K2ZrClI3Br2 (Cm)

K2ZrClI3Br2 was modelled from Rb2ZrClBr5 (I4mm) by replacing 60% of the Br by I in an ordered pattern, then replacing Rb by K.

Method
We optimised the atoms and lattice with plane-wave r2SCAN in our DFT code, keeping the symmetry. For comparison we relaxed it with the hybrid HSE06 (our DFT code) and PBEsol (our DFT code).

Computing times, on virtual CPUs of a shared AMD EPYC server
Method | k-points | One run
r2SCAN (our DFT code) | 4×4×5 | 1.8 min on 1 CPU
r2SCAN (VASP) | 4×4×5 | not given
PBEsol (our DFT code) | 4×4×5 | 72 s on 1 CPU
TASK (GPAW) | 4×4×5 | not given
HSE06 (our DFT code) | 4×4×5 | 97 s on 4 CPUs
PBE0 (our DFT code) | 2×2×2 | 55 s on 1 CPU
One run is the wall time to compute the 9-atom cell from scratch, at fixed geometry with those k-points, plus any analysis of its bands, orbitals and charges, which differs between methods. Semilocal runs correct the energies, forces and stresses of PBE0 (our DFT code) for a coarse k-mesh, and a single run's time leaves them out.

Spin-orbit coupling is left out of the properties listed below, though the crystal holds I. The formation energy's elemental references include the Br2 molecule and the I2 molecule. A review of the runs doubts the band gap and volume per atom from HSE06 (our DFT code) and PBE0 (our DFT code), as this method may have relaxed the cell to another structure than the given one. A review of the runs doubts the band gap from r2SCAN (our DFT code), PBEsol (our DFT code) and TASK (GPAW), as the cell's symmetry or starting geometry may have kept it from a lower structure.

Structure
The crystal is monoclinic (Cm). Its primitive cell in POSCAR format:
K2ZrClI3Br2
1.0
3.5159 -5.7815 3.9202
3.5159 5.7815 3.9202
-7.4928 0 -0.0171
Cl Br I K Zr
1 2 3 2 1
Direct
0.9008 0.9008 0.8556
0.5679 0.5679 0.1259
0.4543 0.4543 0.5342
0.9945 0.4936 0.9966
0.0528 0.0528 0.4795
0.4936 0.9945 0.9966
0.5354 0.9966 0.514
0.9966 0.5354 0.514
0.7383 0.7383 0.9836

Stability
At 0 K, r2SCAN finds a vibration that is very soft or unstable, though HSE06 finds no imaginary vibration at the zone centre.

Properties
Property | r2SCAN | HSE06 | PBEsol
Band gap (eV) | 2.24 | 3.00 | 1.81
Formation energy (eV/atom) | −1.794 | −1.671 | −1.608
Volume per atom (Å³) | 37.66 | 40.28 | 35.74
Mean electronic permittivity | n/a | n/a | 4.06

In r2SCAN the gap is nearly direct; the valence edge is mainly I p; the conduction edge is mainly Zr d. The machine-learned potential PET-OMat-S has no result, as it relaxes the crystal to another structure.